Computed properties of Li4Mg3Hg (Im-3m)

This crystal was modelled from LiHg (Pm-3m) by replacing 75% of the Hg by Mg in an ordered pattern.

The DFT code relaxed the cell in PBE, with the DFT code's soft PAW datasets, plane waves to 420 eV, Gaussian smearing of 0.1 eV. A copy was also relaxed with the machine-learned potential MACE-MPA-0 and r2SCAN.

Computing times, on virtual CPUs of a shared Intel Xeon (Granite Rapids) server
Method | k-points | One run
PBE | 8×8×8 | 18 s on 1 CPU
r2SCAN | 8×8×8 | 15 s on 1 CPU
MACE-MPA-0 | n/a | under 1 s on 1 CPU
One run is the wall time to compute the 8-atom cell from scratch, at fixed geometry with those k-points, plus any analysis of its bands, orbitals and charges, which differs between methods.

The density of states is a broadened average over interpolated bands, and can be 20% or more from the value at the Fermi level itself. PBE: This metal's shear constants change too much with the k-mesh or smearing to give.

The crystal is cubic (Im-3m). Its primitive cell in extended XYZ format, in Å:
8
Lattice="3.3781 3.3781 3.3781 -3.3781 3.3781 -3.3781 -3.3781 3.3781 3.3781" pbc="T T T"
Li 1.689 1.689 1.689
Li -1.689 5.067 1.689
Li -1.689 1.689 1.689
Li -1.689 1.689 -1.689
Mg 0 0 0
Mg -3.378 3.378 0
Mg 0 3.378 0
Hg 0 3.378 3.378

At 0 K, PBE finds no imaginary vibration at the zone centre. Its PBE energy of mixing from LiHg and LiMg in the Pm-3m structure is −7 meV/atom.

Property | Method and value
Formation energy (eV/atom) | PBE gives −0.152, MACE-MPA-0 gives −0.146, r2SCAN gives −0.137
Volume per atom (Å³) | PBE gives 19.27, MACE-MPA-0 gives 19.27, r2SCAN gives 18.98
Bulk modulus (GPa) | PBE gives 28, MACE-MPA-0 gives 24, r2SCAN gives 30
Density of states within 0.4 eV of E_F (states/eV per atom) | PBE gives 0.40, r2SCAN gives 0.36

It has no band gap in PBE.